Relaxed structures: InAl3As4

In InAl3As4, every As atom was replaced by P or Sb. Each began in the structure of InAl3As4, and the atoms and the lattice relaxed within its symmetry.

InAl3As4 (P-43m), relaxed in PBEsol (VASP):
{"group": "P-43m", "cell": {"a": 5.778}, "sites": [["Al", "3d", 0, 0, 0.5], ["As", "4e", 0.2398, 0.2398, 0.7602], ["In", "1b", 0.5, 0.5, 0.5]]}

InAl3As4 (P-43m), relaxed in LDA (GPAW):
{"group": "P-43m", "cell": {"a": 5.727}, "sites": [["Al", "3d", 0, 0, 0.5], ["As", "4e", 0.2402, 0.2402, 0.7598], ["In", "1b", 0.5, 0.5, 0.5]]}

InAl3As4 (P-43m), relaxed in optB88-vdW (SIESTA):
{"group": "P-43m", "cell": {"a": 5.857}, "sites": [["Al", "3d", 0, 0, 0.5], ["As", "4e", 0.2393, 0.2393, 0.7607], ["In", "1b", 0.5, 0.5, 0.5]]}

InAl3P4 (P-43m), relaxed in PBEsol (VASP):
{"group": "P-43m", "cell": {"a": 5.567}, "sites": [["Al", "3d", 0, 0, 0.5], ["In", "1b", 0.5, 0.5, 0.5], ["P", "4e", 0.2393, 0.2393, 0.7607]]}

InAl3P4 (P-43m), relaxed in optB88-vdW (SIESTA):
{"group": "P-43m", "cell": {"a": 5.644}, "sites": [["Al", "3d", 0, 0, 0.5], ["In", "1b", 0.5, 0.5, 0.5], ["P", "4e", 0.2386, 0.2386, 0.7614]]}

InAl3Sb4 (P-43m), relaxed in PBEsol (VASP):
{"group": "P-43m", "cell": {"a": 6.252}, "sites": [["Al", "3d", 0, 0, 0.5], ["In", "1b", 0.5, 0.5, 0.5], ["Sb", "4e", 0.2421, 0.2421, 0.7579]]}

InAl3Sb4 (P-43m), relaxed in optB88-vdW (SIESTA):
{"group": "P-43m", "cell": {"a": 6.341}, "sites": [["Al", "3d", 0, 0, 0.5], ["In", "1b", 0.5, 0.5, 0.5], ["Sb", "4e", 0.2416, 0.2416, 0.7584]]}

InAl3P4 (P-43m), held on the lattice of InAl3As4, relaxed in PBEsol (VASP):
{"group": "P-43m", "cell": {"a": 5.778}, "sites": [["Al", "3d", 0, 0, 0.5], ["In", "1b", 0.5, 0.5, 0.5], ["P", "4e", 0.2399, 0.2399, 0.7601]]}

InAl3P4 (P-43m), held on the lattice of InAl3As4, relaxed in optB88-vdW (SIESTA):
{"group": "P-43m", "cell": {"a": 5.857}, "sites": [["Al", "3d", 0, 0, 0.5], ["In", "1b", 0.5, 0.5, 0.5], ["P", "4e", 0.239, 0.239, 0.761]]}
